Relaxed structures: Cs2NiF6

In Cs2NiF6, every Ni atom was replaced by Pd or Pt. Each began in the structure of Cs2NiF6, and the atoms and the lattice relaxed within its symmetry.

Cs2NiF6 (Fm-3m), relaxed in PBEsol (VASP):
{"group": "Fm-3m", "cell": {"a": 8.827}, "sites": [["Cs", "8c", 0.25, 0.25, 0.25], ["F", "24e", 0, 0, 0.297], ["Ni", "4b", 0, 0, 0.5]]}

Cs2NiF6 (Fm-3m), relaxed in LDA (GPAW):
{"group": "Fm-3m", "cell": {"a": 8.515}, "sites": [["Cs", "8c", 0.25, 0.25, 0.25], ["F", "24e", 0, 0, 0.2923], ["Ni", "4b", 0, 0, 0.5]]}

Cs2NiF6 (Fm-3m), relaxed in r2SCAN (GPAW):
{"group": "Fm-3m", "cell": {"a": 8.898}, "sites": [["Cs", "8c", 0.25, 0.25, 0.25], ["F", "24e", 0, 0, 0.2989], ["Ni", "4b", 0, 0, 0.5]]}

Cs2NiF6 (Fm-3m), relaxed in vdW-DF (SIESTA):
{"group": "Fm-3m", "cell": {"a": 8.928}, "sites": [["Cs", "8c", 0.25, 0.25, 0.25], ["F", "24e", 0, 0, 0.2933], ["Ni", "4b", 0, 0, 0.5]]}

Cs2PdF6 (Fm-3m), relaxed in r2SCAN (GPAW):
{"group": "Fm-3m", "cell": {"a": 9.007}, "sites": [["Cs", "8c", 0.25, 0.25, 0.25], ["F", "24e", 0, 0, 0.286], ["Pd", "4b", 0, 0, 0.5]]}

Cs2PdF6 (Fm-3m), relaxed in vdW-DF (SIESTA):
{"group": "Fm-3m", "cell": {"a": 9.038}, "sites": [["Cs", "8c", 0.25, 0.25, 0.25], ["F", "24e", 0, 0, 0.2811], ["Pd", "4b", 0, 0, 0.5]]}

Cs2PtF6 (Fm-3m), relaxed in PBEsol (VASP):
{"group": "Fm-3m", "cell": {"a": 8.968}, "sites": [["Cs", "8c", 0.25, 0.25, 0.25], ["F", "24e", 0, 0, 0.2822], ["Pt", "4b", 0, 0, 0.5]]}

Cs2PtF6 (Fm-3m), relaxed in LDA (GPAW):
{"group": "Fm-3m", "cell": {"a": 8.618}, "sites": [["Cs", "8c", 0.25, 0.25, 0.25], ["F", "24e", 0, 0, 0.2777], ["Pt", "4b", 0, 0, 0.5]]}

Cs2PtF6 (Fm-3m), relaxed in vdW-DF (SIESTA):
{"group": "Fm-3m", "cell": {"a": 9.039}, "sites": [["Cs", "8c", 0.25, 0.25, 0.25], ["F", "24e", 0, 0, 0.2789], ["Pt", "4b", 0, 0, 0.5]]}

Cs2PtF6 (Fm-3m), held on the lattice of Cs2NiF6, relaxed in PBEsol (VASP):
{"group": "Fm-3m", "cell": {"a": 8.827}, "sites": [["Cs", "8c", 0.25, 0.25, 0.25], ["F", "24e", 0, 0, 0.2789], ["Pt", "4b", 0, 0, 0.5]]}

Cs2PtF6 (Fm-3m), held on the lattice of Cs2NiF6, relaxed in r2SCAN (GPAW):
{"group": "Fm-3m", "cell": {"a": 8.898}, "sites": [["Cs", "8c", 0.25, 0.25, 0.25], ["F", "24e", 0, 0, 0.2814], ["Pt", "4b", 0, 0, 0.5]]}

Cs2PtF6 (Fm-3m), held on the lattice of Cs2NiF6, relaxed in vdW-DF (SIESTA):
{"group": "Fm-3m", "cell": {"a": 8.928}, "sites": [["Cs", "8c", 0.25, 0.25, 0.25], ["F", "24e", 0, 0, 0.2763], ["Pt", "4b", 0, 0, 0.5]]}
